Relaxed structures: K2Li3Br5

In K2Li3Br5, every Li atom was replaced by Na, Cu or Ag. Each began in the structure of K2Li3Br5, and the atoms and the lattice relaxed within its symmetry.

K2Li3Br5 (C2/m), relaxed in r2SCAN (VASP):
{"group": "C2/m", "cell": {"a": 14.402, "b": 4.216, "c": 10.055, "beta": 117.4}, "sites": [["Br", "2d", 0, 0.5, 0.5], ["Br", "4i", 0.1033, 0.5, 0.9327], ["Br", "4i", 0.1552, 0, 0.2991], ["K", "4i", 0.1801, 0, 0.7418], ["Li", "2a", 0, 0, 0], ["Li", "4i", 0.0643, 0.5, 0.3059]]}

K2Cu3Br5 (C2/m), unstable to distortion according to a learned potential, relaxed in PBEsol (VASP):
{"group": "C2/m", "cell": {"a": 14.481, "b": 3.973, "c": 9.233, "beta": 112.4}, "sites": [["Br", "2d", 0, 0.5, 0.5], ["Br", "4i", 0.109, 0.5, 0.9509], ["Br", "4i", 0.1545, 0, 0.3217], ["Cu", "2a", 0, 0, 0], ["Cu", "4i", 0.051, 0.5, 0.258], ["K", "4i", 0.1725, 0, 0.7073]]}

K2Ag3Br5 (C2/m), relaxed in PBEsol (VASP):
{"group": "C2/m", "cell": {"a": 14.546, "b": 4.336, "c": 10.592, "beta": 123.04}, "sites": [["Ag", "2a", 0, 0, 0], ["Ag", "4i", 0.1079, 0.5, 0.3628], ["Br", "2d", 0, 0.5, 0.5], ["Br", "4i", 0.0916, 0.5, 0.9251], ["Br", "4i", 0.1865, 0, 0.3092], ["K", "4i", 0.1672, 0, 0.7601]]}
